Relaxed structures: MnPt3Al2

In MnPt3Al2, one Pt atom in 12 (next to 8 Al and 4 Pt) was replaced by Co, Ni or Ga. All runs used one cell of 24 atoms, in which the atoms and the lattice relaxed.

MnPt3Al2 (P4/mmm), spin-polarized, relaxed in r2SCAN:
{"group": "P4/mmm", "cell": {"a": 2.846, "c": 10.731}, "sites": [["Al", "2g", 0, 0, 0.3341], ["Mn", "1a", 0, 0, 0], ["Pt", "1d", 0.5, 0.5, 0.5], ["Pt", "2h", 0.5, 0.5, 0.1782]]}

MnPt3Al2 (P4/mmm), spin-polarized, relaxed in PBEsol:
{"group": "P4/mmm", "cell": {"a": 2.808, "c": 10.769}, "sites": [["Al", "2g", 0, 0, 0.3319], ["Mn", "1a", 0, 0, 0], ["Pt", "1d", 0.5, 0.5, 0.5], ["Pt", "2h", 0.5, 0.5, 0.1729]]}

Co substituting for Pt (next to 8 Al and 4 Pt) in MnPt3Al2 (P4/mmm), 1 in 12, spin-polarized, relaxed in r2SCAN:
{"group": "Fmmm", "cell": {"a": 8.145, "b": 8.147, "c": 20.728}, "sites": [["Al", "16m", 0, 0.2447, 0.4207], ["Al", "16n", 0.2447, 0, 0.4206], ["Co", "4b", 0, 0, 0.5], ["Mn", "8c", 0, 0.25, 0.25], ["Mn", "8d", 0.25, 0, 0.25], ["Pt", "4a", 0, 0, 0], ["Pt", "8e", 0.25, 0.25, 0], ["Pt", "8i", 0, 0, 0.1563], ["Pt", "8i", 0, 0, 0.342], ["Pt", "16j", 0.25, 0.25, 0.16]]}

Co substituting for Pt (next to 8 Al and 4 Pt) in MnPt3Al2 (P4/mmm), 1 in 12, spin-polarized, relaxed in PBEsol:
{"group": "I4/mmm", "cell": {"a": 5.6, "c": 21.317}, "sites": [["Al", "16m", 0.2447, 0.2447, 0.0814], ["Co", "2a", 0, 0, 0], ["Mn", "8f", 0.25, 0.25, 0.25], ["Pt", "2b", 0, 0, 0.5], ["Pt", "4c", 0, 0.5, 0], ["Pt", "4e", 0, 0, 0.1629], ["Pt", "4e", 0, 0, 0.3397], ["Pt", "8g", 0, 0.5, 0.1631]]}

Ni substituting for Pt (next to 8 Al and 4 Pt) in MnPt3Al2 (P4/mmm), 1 in 12, spin-polarized, relaxed in r2SCAN:
{"group": "I4/mmm", "cell": {"a": 5.701, "c": 21.123}, "sites": [["Al", "16m", 0.2457, 0.2457, 0.0805], ["Mn", "8f", 0.25, 0.25, 0.25], ["Ni", "2a", 0, 0, 0], ["Pt", "2b", 0, 0, 0.5], ["Pt", "4c", 0, 0.5, 0], ["Pt", "4e", 0, 0, 0.1594], ["Pt", "4e", 0, 0, 0.342], ["Pt", "8g", 0, 0.5, 0.1605]]}

Ni substituting for Pt (next to 8 Al and 4 Pt) in MnPt3Al2 (P4/mmm), 1 in 12, spin-polarized, relaxed in PBEsol:
{"group": "I4/mmm", "cell": {"a": 5.613, "c": 21.29}, "sites": [["Al", "16m", 0.2461, 0.2461, 0.4181], ["Mn", "8f", 0.25, 0.25, 0.25], ["Ni", "2b", 0, 0, 0.5], ["Pt", "2a", 0, 0, 0], ["Pt", "4c", 0, 0.5, 0], ["Pt", "4e", 0, 0, 0.161], ["Pt", "4e", 0, 0, 0.3376], ["Pt", "8g", 0, 0.5, 0.1633]]}

Ga substituting for Pt (next to 8 Al and 4 Pt) in MnPt3Al2 (P4/mmm), 1 in 12, spin-polarized, relaxed in r2SCAN:
{"group": "I4/mmm", "cell": {"a": 5.737, "c": 21.269}, "sites": [["Al", "16m", 0.2473, 0.2473, 0.0836], ["Ga", "2b", 0, 0, 0.5], ["Mn", "8f", 0.25, 0.25, 0.25], ["Pt", "2a", 0, 0, 0], ["Pt", "4c", 0, 0.5, 0], ["Pt", "4e", 0, 0, 0.1618], ["Pt", "4e", 0, 0, 0.3402], ["Pt", "8g", 0, 0.5, 0.1615]]}

Ga substituting for Pt (next to 8 Al and 4 Pt) in MnPt3Al2 (P4/mmm), 1 in 12, spin-polarized, relaxed in PBEsol:
{"group": "I4/mmm", "cell": {"a": 5.645, "c": 21.457}, "sites": [["Al", "16m", 0.248, 0.248, 0.4152], ["Ga", "2a", 0, 0, 0], ["Mn", "8f", 0.25, 0.25, 0.25], ["Pt", "2b", 0, 0, 0.5], ["Pt", "4c", 0, 0.5, 0], ["Pt", "4e", 0, 0, 0.1631], ["Pt", "4e", 0, 0, 0.336], ["Pt", "8g", 0, 0.5, 0.1647]]}
